Zr6PtGa2 (P-62m)

This crystal was built from Zr6CoGa2 (P-62m) by replacing Co by Pt.

VASP relaxed the cell in PBE, with PBE PAW potentials (Ga_d, Zr_sv, Pt), a 450 eV cutoff, Gaussian smearing of 0.1 eV. That geometry also served for r2SCAN+rVV10 (VASP). A copy was also relaxed with the machine-learned potential SevenNet-0.

Computing times, on virtual CPUs of a shared server
Method | k-points | One run
PBE (VASP) | 5×5×10 | 3.8 min on 1 CPU
r2SCAN+rVV10 (VASP) | 5×5×10 | 7.3 min on 6 CPUs
SevenNet-0 | n/a | under 1 s on 1 CPU
One run is the wall time to compute the 9-atom cell from scratch, at fixed geometry with those k-points, plus any analysis of its bands, orbitals and charges, which differs between methods.

The density of states is a broadened average over interpolated bands, and can be 20% or more from the value at the Fermi level itself.

The crystal is hexagonal (P-62m). Its primitive cell in fractional coordinates:
a, b, c = 7.926, 7.926, 3.43 Å; α, β, γ = 90°, 90°, 120°
Pt 0 0 0.5
Ga 0.3333 0.6667 0
Ga 0.6667 0.3333 0
Zr 0.2664 0 0
Zr 0.7336 0.7336 0
Zr 0 0.2664 0
Zr 0 0.5968 0.5
Zr 0.4032 0.4032 0.5
Zr 0.5968 0 0.5

At 0 K, local-orbital PBEsol in the program SIESTA finds no imaginary vibration at the zone centre, though SevenNet-0 finds a vibration that is very soft or unstable.

Property | Method and value
Formation energy (eV/atom) | PBE gives −0.560, SevenNet-0 gives −0.547
Volume per atom (Å³) | PBE gives 20.74, SevenNet-0 gives 20.95
Bulk modulus (GPa) | SevenNet-0 gives 101
Density of states at E_F (states/eV per atom) | PBE gives 1.07, r2SCAN+rVV10 gives 0.97
Highest phonon at Γ (cm⁻¹) | SevenNet-0 gives 188

It has no band gap in PBE, and the states at the Fermi level are mainly Zr d.